Relaxed structures: Sn2GeSi

Films of Sn2GeSi with (010) faces were cut to different thicknesses. Hydrogen caps every broken bond. Indices refer to the conventional cell of the ordered crystal (Pm). The in-plane lattice was held at the bulk's, and all atoms relaxed.

Sn2GeSi (Pm), relaxed in r2SCAN:
{"group": "Pm", "cell": {"a": 7.035, "b": 4.251, "c": 7.449, "beta": 90.13}, "sites": [["Ge", "1a", 0.9291, 0, 0.6844], ["Ge", "1b", 0.5586, 0.5, 0.1586], ["Si", "1a", 0.5801, 0, 0.673], ["Si", "1b", 0.0521, 0.5, 0.8185], ["Sn", "1a", 0.06, 0, 0.352], ["Sn", "1a", 0.4577, 0, 0.3429], ["Sn", "1b", 0.4302, 0.5, 0.8236], ["Sn", "1b", 0.9322, 0.5, 0.147]]}

Sn2GeSi (Pm), relaxed in PBEsol:
{"group": "Pm", "cell": {"a": 7.003, "b": 4.237, "c": 7.432, "beta": 90.14}, "sites": [["Ge", "1a", 0.9291, 0, 0.6858], ["Ge", "1b", 0.558, 0.5, 0.1576], ["Si", "1a", 0.5799, 0, 0.6734], ["Si", "1b", 0.0521, 0.5, 0.8177], ["Sn", "1a", 0.0599, 0, 0.3533], ["Sn", "1a", 0.4586, 0, 0.3434], ["Sn", "1b", 0.4294, 0.5, 0.8226], ["Sn", "1b", 0.9329, 0.5, 0.1462]]}

The (010) surface of Sn2GeSi (Pm), 6.4 Å film, hydrogen-capped, relaxed in r2SCAN:
20
Lattice="7.4491 0.0008 0 -0.0164 7.0343 0 0 0 20.0731" pbc="T T F"
H 1.837 0.13 6.344
H 5.411 3.512 6.546
H 1.921 3.407 6.673
H 5.384 6.986 6.911
Sn 1.161 6.586 7.825
Ge 1.205 3.964 7.915
Sn 6.198 3.031 8.003
Si 6.198 0.421 8.084
Sn 2.667 0.446 10.037
Sn 2.578 3.251 10.037
Si 5.021 4.132 10.037
Ge 5.131 6.561 10.037
Si 6.198 0.421 11.989
Sn 6.198 3.031 12.07
Ge 1.205 3.964 12.158
Sn 1.161 6.586 12.248
H 5.384 6.986 13.163
H 1.921 3.407 13.4
H 5.411 3.512 13.527
H 1.837 0.13 13.73

The (010) surface of Sn2GeSi (Pm), 6.4 Å film, hydrogen-capped, relaxed in PBEsol:
20
Lattice="7.4317 0 0 -0.0171 7.003 0 0 0 20.0731" pbc="T T F"
H 1.843 0.145 6.348
H 5.389 3.502 6.547
H 1.92 3.376 6.668
H 5.368 6.944 6.903
Sn 1.16 6.562 7.832
Ge 1.199 3.944 7.919
Sn 6.18 3.018 8.009
Si 6.187 0.419 8.087
Sn 2.662 0.441 10.037
Sn 2.567 3.24 10.037
Si 5.006 4.109 10.037
Ge 5.12 6.531 10.037
Si 6.187 0.419 11.986
Sn 6.18 3.018 12.064
Ge 1.199 3.944 12.154
Sn 1.16 6.562 12.241
H 5.368 6.944 13.17
H 1.92 3.376 13.405
H 5.389 3.502 13.526
H 1.843 0.145 13.725

The (010) surface of Sn2GeSi (Pm), 10.6 Å film, hydrogen-capped, relaxed in r2SCAN:
28
Lattice="7.4491 0.0008 0 -0.0164 7.0343 0 0 0 24.3101" pbc="T T F"
H 1.712 0.114 6.215
H 1.905 3.373 6.644
H 5.393 3.462 6.576
H 5.325 6.977 7.053
Sn 1.148 6.577 7.745
Ge 1.209 3.959 7.885
Sn 6.207 3.025 8.033
Si 6.207 0.416 8.178
Sn 2.671 0.446 9.934
Sn 2.58 3.253 10.015
Si 5.032 4.126 10.068
Ge 5.134 6.562 10.145
Si 6.163 0.404 12.155
Sn 6.169 3.055 12.155
Ge 1.216 3.961 12.155
Sn 1.166 6.605 12.155
Si 5.032 4.126 14.242
Ge 5.134 6.562 14.165
Sn 2.58 3.253 14.295
Sn 2.671 0.446 14.376
Si 6.207 0.416 16.132
Sn 6.207 3.025 16.278
Ge 1.209 3.959 16.425
Sn 1.148 6.577 16.565
H 5.325 6.977 17.258
H 1.905 3.373 17.667
H 5.393 3.462 17.735
H 1.712 0.114 18.095

The (010) surface of Sn2GeSi (Pm), 10.6 Å film, hydrogen-capped, relaxed in PBEsol:
28
Lattice="7.4317 0 0 -0.0171 7.003 0 0 0 24.3101" pbc="T T F"
H 1.717 0.13 6.224
H 1.906 3.342 6.645
H 5.372 3.453 6.582
H 5.306 6.935 7.053
Sn 1.148 6.553 7.757
Ge 1.206 3.939 7.895
Sn 6.19 3.012 8.044
Si 6.196 0.413 8.187
Sn 2.667 0.442 9.94
Sn 2.572 3.242 10.023
Si 5.018 4.103 10.074
Ge 5.123 6.532 10.151
Si 6.15 0.403 12.155
Sn 6.148 3.037 12.155
Ge 1.205 3.942 12.155
Sn 1.162 6.581 12.155
Si 5.018 4.103 14.236
Ge 5.123 6.532 14.159
Sn 2.572 3.242 14.287
Sn 2.667 0.442 14.37
Si 6.196 0.413 16.123
Sn 6.19 3.012 16.266
Ge 1.206 3.939 16.415
Sn 1.148 6.553 16.553
H 5.306 6.935 17.257
H 1.906 3.342 17.666
H 5.372 3.453 17.728
H 1.717 0.13 18.086

The (010) surface of Sn2GeSi (Pm), 14.8 Å film, hydrogen-capped, relaxed in r2SCAN:
36
Lattice="7.4491 0.0008 0 -0.0164 7.0343 0 0 0 28.5471" pbc="T T F"
H 1.631 0.101 6.151
H 1.886 3.355 6.625
H 5.374 3.433 6.603
H 5.296 6.971 7.131
Sn 1.133 6.569 7.705
Ge 1.205 3.954 7.868
Sn 6.206 3.018 8.057
Si 6.209 0.409 8.233
Sn 2.675 0.445 9.872
Sn 2.579 3.249 9.997
Si 5.028 4.122 10.091
Ge 5.127 6.558 10.205
Ge 1.214 3.958 12.133
Sn 1.154 6.598 12.072
Si 6.158 0.4 12.231
Sn 6.17 3.051 12.178
Sn 2.655 0.44 14.274
Sn 2.58 3.249 14.274
Si 5.038 4.115 14.274
Ge 5.129 6.561 14.274
Si 6.158 0.4 16.317
Sn 6.17 3.051 16.369
Ge 1.214 3.958 16.414
Sn 1.154 6.598 16.475
Ge 5.127 6.558 18.342
Si 5.028 4.122 18.456
Sn 2.579 3.249 18.551
Sn 2.675 0.445 18.675
Si 6.209 0.409 20.314
Sn 6.206 3.018 20.49
Ge 1.205 3.954 20.679
Sn 1.133 6.569 20.842
H 5.296 6.971 21.416
H 1.886 3.355 21.923
H 5.374 3.433 21.944
H 1.631 0.101 22.396

The (010) surface of Sn2GeSi (Pm), 14.8 Å film, hydrogen-capped, relaxed in PBEsol:
36
Lattice="7.4317 0 0 -0.0171 7.003 0 0 0 28.5471" pbc="T T F"
H 1.633 0.118 6.164
H 1.887 3.323 6.633
H 5.352 3.421 6.617
H 5.275 6.928 7.145
Sn 1.133 6.545 7.722
Ge 1.201 3.934 7.885
Sn 6.189 3.005 8.076
Si 6.199 0.407 8.253
Sn 2.675 0.442 9.882
Sn 2.57 3.239 10.011
Si 5.015 4.1 10.104
Ge 5.119 6.528 10.222
Ge 1.204 3.938 12.141
Sn 1.151 6.574 12.074
Si 6.146 0.399 12.24
Sn 6.149 3.034 12.184
Sn 2.652 0.436 14.274
Sn 2.574 3.237 14.274
Si 5.025 4.094 14.274
Ge 5.119 6.531 14.274
Si 6.146 0.399 16.307
Sn 6.149 3.034 16.363
Ge 1.204 3.938 16.406
Sn 1.151 6.574 16.473
Ge 5.119 6.528 18.325
Si 5.015 4.1 18.443
Sn 2.57 3.239 18.536
Sn 2.675 0.442 18.665
Si 6.199 0.407 20.294
Sn 6.189 3.005 20.472
Ge 1.201 3.934 20.663
Sn 1.133 6.545 20.825
H 5.275 6.928 21.402
H 1.887 3.323 21.915
H 5.352 3.421 21.93
H 1.633 0.118 22.383
